Tetragonal Sc4Si2N from first principles

This crystal was built from Sc4Ge2N (I4/mmm) by replacing Ge by Si.

How was it computed?
The geometry is from r2SCAN (VASP, 520 eV cutoff) under symmetry constraints. Single-point runs followed with the hybrid HSE06 (VASP). Values from PBEsol (VASP) and the machine-learned potential PET-OMat-S follow a separate relaxation.

Computing times, on virtual CPUs of a shared Intel Xeon server
Method | k-points | One run
r2SCAN (VASP) | 8×8×8 | 92 s on 4 CPUs
PBEsol (VASP) | 8×8×8 | 2 min on 1 CPU
MVS (VASP) | 8×8×8 | 5.8 min on 1 CPU
HSE06 (VASP) | 8×8×8 | 40 min on 16 CPUs
PET-OMat-S | n/a | under 1 s on 1 CPU
One run is the wall time to compute the 7-atom cell from scratch, at fixed geometry with those k-points, plus any analysis of its bands, orbitals and charges, which differs between methods. HSE06 (VASP) takes its exact exchange from every second k-point along each axis.

HSE06 tends to make a metal's bands too wide and its moments too large, so a GGA is often nearer to measurement. The density of states is a broadened average over interpolated bands, and can be 20% or more from the value at the Fermi level itself.

Where are the atoms?
The crystal is tetragonal (I4/mmm). Its primitive cell in extended XYZ format, in Å:
7
Lattice="0 -4.2279 0 -4.2279 0 0 2.114 -2.114 -7.1035" pbc="T T T"
N 0 0 0
Sc 0 -2.114 0
Sc -2.114 0 0
Sc -2.114 -2.114 -4.756
Sc 0 -4.228 -2.348
Si -2.114 -2.114 -1.985
Si 0 -4.228 -5.119

What does the calculation predict?
Method | Formation energy (eV/atom) | Volume per atom (Å³) | Bulk modulus (GPa) | Density of states at E_F (states/eV per atom)
r2SCAN | −1.130 | 18.14 | n/a | 0.84
HSE06 | n/a | n/a | n/a | 0.63
PBEsol | −1.091 | 17.64 | n/a | 0.85
PET-OMat-S | −1.019 | 18.18 | 98 | n/a

It has no band gap in r2SCAN, and the states at the Fermi level are mainly Sc d. It has none in HSE06 either.

What is known of its stability?
At 0 K, PET-OMat-S finds no imaginary vibration in a supercell of 28 atoms.